HgZn3S3Te (P3m1)

This crystal was built from CdZn3S3Te (P3m1; itself made from ZnS by substitution) by replacing Cd by Hg.

How was it computed?
Structure relaxed by r2SCAN in our DFT code. Also run on that structure: the hybrid HSE06 (VASP). Relaxed separately: PBEsol (our DFT code).

Computing times, on virtual CPUs of a shared AMD EPYC server
Method | k-points | One run
r2SCAN (our DFT code) | 7×7×2 | 48 s on 1 CPU
PBEsol (our DFT code) | 7×7×2 | 18 s on 1 CPU
r2SCAN+D4 (our DFT code) | 7×7×2 | 22 s on 1 CPU
r2SCAN-L (VASP) | 7×7×2 | not given
HSE06 (VASP) | 4×4×1 | not given
One run is the wall time to compute the 8-atom cell from scratch, at fixed geometry with those k-points, plus any analysis of its bands, orbitals and charges, which differs between methods.

Spin-orbit coupling is left out of the properties listed below, though the crystal holds Hg and Te. The formation energy's elemental references include the S8 molecule. A review of the runs doubts the band gap from HSE06 (VASP), as the run may have ended in a false, metastable or unconverged electronic or spin state.

Where are the atoms?
The crystal is trigonal (P3m1). Its primitive cell in extended XYZ format, in Å:
8
Lattice="3.9775 0 0 -1.9888 3.4447 0 0 0 13.455" pbc="T T T"
S 0 2.296 2.572
S 1.989 1.148 5.622
S 1.989 1.148 12.988
Zn 0 2.296 0.23
Zn 1.989 1.148 3.281
Zn 0 2.296 6.316
Hg 1.989 1.148 10.489
Te 0 2.296 8.957

Hg has 1 S at 2.50 and 3 Te at 2.76 Å.

What does the calculation predict?
Property | Method and value
Band gap (eV) | r2SCAN gives 0.00, HSE06 gives 0.34, PBEsol gives 0.00
Formation energy (eV/atom) | r2SCAN gives −0.642, PBEsol gives −0.514
Volume per atom (Å³) | r2SCAN gives 23.04, PBEsol gives 22.53
Highest TO phonon at Γ (cm⁻¹) | PBEsol gives 321

It has no band gap in r2SCAN. The hybrid HISS+SOC in our DFT code has no result, as its electronic state failed the program's own checks.

What is known of its stability?
At 0 K, PBEsol finds it unstable, with imaginary vibration at the zone centre (down to 25i cm⁻¹), though PBEsol in the program VASP finds no imaginary vibration at the zone centre.